P2Te3 (Pnma)

P2Te3 was derived from P2Se3 (Pnma; itself made from Sb2Se3 by substitution) by replacing Se by Te.

PBE+D3(BJ): plane-wave DFT (VASP), gave the structure
mBJ: DFT with a model potential (VASP), at the PBE+D3(BJ) geometry

Computing times, on virtual CPUs of a shared server
Method | k-points | One run
PBE+D3(BJ) (VASP) | 2×5×2 | 3.3 min on 1 CPU
mBJ (VASP) | 2×5×2 | 27 min on 2 CPUs
One run is the wall time to compute the 20-atom cell from scratch, at fixed geometry with those k-points, plus any analysis of its bands, orbitals and charges, which differs between methods.

Spin-orbit coupling is left out of the properties listed below, though the crystal holds Te. The formation energy's elemental references include orthorhombic P.

{"space_group": "Pnma (No. 62)", "abc_angstrom": [10.321, 3.845, 12.966], "angles": [90, 90, 90], "sites": [["P", "4c", 0.1544, 0.75, 0.0315], ["P", "4c", 0.0453, 0.25, 0.2704], ["Te", "4c", 0.0716, 0.25, 0.8876], ["Te", "4c", 0.2524, 0.25, 0.1639], ["Te", "4c", 0.0872, 0.75, 0.4036]]}

Property | PBE+D3(BJ) | mBJ
Band gap (eV) | 0.11 | 0.23
Formation energy (eV/atom) | 0.156 | n/a
Volume per atom (Å³) | 25.73 | n/a

The machine-learned potential PET-MAD-S 1.6+D3(BJ) has no result, as it relaxes the parent to another structure.

In PBE+D3(BJ) it is unstable against its elements.